Relaxed structures: LiGaTe2

In LiGaTe2, one Ga atom in 10 was replaced by Al, Ge or Cd. All runs used one cell of 40 atoms, in which the atoms and the lattice relaxed.

LiGaTe2 (I-42d), relaxed in r2SCAN (VASP):
{"group": "I-42d", "cell": {"a": 6.376, "c": 11.823}, "sites": [["Ga", "4a", 0, 0, 0], ["Li", "4b", 0, 0, 0.5], ["Te", "8d", 0.2328, 0.25, 0.125]]}

Al substituting for Ga in LiGaTe2 (I-42d), 1 in 10, relaxed in r2SCAN (VASP):
{"group": "I-4", "cell": {"a": 14.251, "c": 11.833}, "sites": [["Al", "2a", 0, 0, 0], ["Ga", "2c", 0, 0.5, 0.25], ["Ga", "8g", 0.0994, 0.2999, 0.4993], ["Ga", "8g", 0.0996, 0.7993, 0.75], ["Li", "2b", 0, 0, 0.5], ["Li", "2d", 0, 0.5, 0.75], ["Li", "8g", 0.1001, 0.2999, 0.0021], ["Li", "8g", 0.1012, 0.8, 0.2509], ["Te", "8g", 0.0431, 0.1467, 0.8759], ["Te", "8g", 0.047, 0.6565, 0.6241], ["Te", "8g", 0.0539, 0.6432, 0.1257], ["Te", "8g", 0.0569, 0.1532, 0.3743], ["Te", "8g", 0.2425, 0.746, 0.8753]]}

Al substituting for Ga in LiGaTe2 (I-42d), 1 in 10, relaxed in PBEsol (GPAW):
{"group": "I-4", "cell": {"a": 14.174, "c": 11.757}, "sites": [["Al", "2a", 0, 0, 0], ["Ga", "2c", 0, 0.5, 0.25], ["Ga", "8g", 0.0999, 0.2999, 0.4999], ["Ga", "8g", 0.1003, 0.7996, 0.7499], ["Li", "2b", 0, 0, 0.5], ["Li", "2d", 0, 0.5, 0.75], ["Li", "8g", 0.1001, 0.3002, 0.0002], ["Li", "8g", 0.1004, 0.8005, 0.2493], ["Te", "8g", 0.0433, 0.1472, 0.8758], ["Te", "8g", 0.047, 0.656, 0.6248], ["Te", "8g", 0.0532, 0.6439, 0.1251], ["Te", "8g", 0.056, 0.153, 0.3746], ["Te", "8g", 0.2442, 0.7468, 0.8751]]}

Ge substituting for Ga in LiGaTe2 (I-42d), 1 in 10, spin-polarized, relaxed in r2SCAN (VASP):
{"group": "I-4", "cell": {"a": 14.26, "c": 11.907}, "sites": [["Ga", "2c", 0, 0.5, 0.25], ["Ga", "8g", 0.0996, 0.7968, 0.7466], ["Ga", "8g", 0.1001, 0.3008, 0.4991], ["Ge", "2a", 0, 0, 0], ["Li", "2b", 0, 0, 0.5], ["Li", "2d", 0, 0.5, 0.75], ["Li", "8g", 0.0997, 0.2992, 0.0033], ["Li", "8g", 0.1003, 0.7994, 0.254], ["Te", "8g", 0.0449, 0.1519, 0.8689], ["Te", "8g", 0.0473, 0.6542, 0.621], ["Te", "8g", 0.0538, 0.6437, 0.127], ["Te", "8g", 0.0586, 0.1532, 0.3757], ["Te", "8g", 0.2411, 0.7461, 0.8751]]}

Ge substituting for Ga in LiGaTe2 (I-42d), 1 in 10, spin-polarized, relaxed in PBEsol (GPAW):
{"group": "I-4", "cell": {"a": 14.178, "c": 11.818}, "sites": [["Ga", "2c", 0, 0.5, 0.25], ["Ga", "8g", 0.0995, 0.7964, 0.7463], ["Ga", "8g", 0.1002, 0.3009, 0.4993], ["Ge", "2a", 0, 0, 0], ["Li", "2b", 0, 0, 0.5], ["Li", "2d", 0, 0.5, 0.75], ["Li", "8g", 0.0992, 0.8, 0.254], ["Li", "8g", 0.0994, 0.2988, 0.0043], ["Te", "8g", 0.0453, 0.1521, 0.8693], ["Te", "8g", 0.048, 0.6529, 0.6204], ["Te", "8g", 0.0537, 0.6446, 0.1274], ["Te", "8g", 0.0583, 0.1525, 0.3761], ["Te", "8g", 0.2421, 0.7462, 0.8743]]}

Cd substituting for Ga in LiGaTe2 (I-42d), 1 in 10, relaxed in r2SCAN (VASP):
{"group": "I-4", "cell": {"a": 14.261, "c": 11.901}, "sites": [["Cd", "2a", 0, 0, 0], ["Ga", "2c", 0, 0.5, 0.25], ["Ga", "8g", 0.0959, 0.7959, 0.746], ["Ga", "8g", 0.101, 0.3011, 0.4987], ["Li", "2b", 0, 0, 0.5], ["Li", "2d", 0, 0.5, 0.75], ["Li", "8g", 0.0983, 0.2977, 0.0032], ["Li", "8g", 0.1016, 0.7996, 0.2583], ["Te", "8g", 0.0474, 0.6528, 0.618], ["Te", "8g", 0.0482, 0.1548, 0.8652], ["Te", "8g", 0.0542, 0.6449, 0.1289], ["Te", "8g", 0.0599, 0.1529, 0.3761], ["Te", "8g", 0.2382, 0.7477, 0.8758]]}

Cd substituting for Ga in LiGaTe2 (I-42d), 1 in 10, relaxed in PBEsol (GPAW):
{"group": "I-4", "cell": {"a": 14.168, "c": 11.815}, "sites": [["Cd", "2a", 0, 0, 0], ["Ga", "2c", 0, 0.5, 0.25], ["Ga", "8g", 0.0954, 0.7957, 0.7468], ["Ga", "8g", 0.1013, 0.3006, 0.4987], ["Li", "2b", 0, 0, 0.5], ["Li", "2d", 0, 0.5, 0.75], ["Li", "8g", 0.0981, 0.2987, 0.0034], ["Li", "8g", 0.1005, 0.8002, 0.2582], ["Te", "8g", 0.0474, 0.652, 0.6182], ["Te", "8g", 0.0491, 0.1543, 0.867], ["Te", "8g", 0.0541, 0.6458, 0.129], ["Te", "8g", 0.0595, 0.152, 0.3759], ["Te", "8g", 0.2395, 0.7482, 0.8754]]}
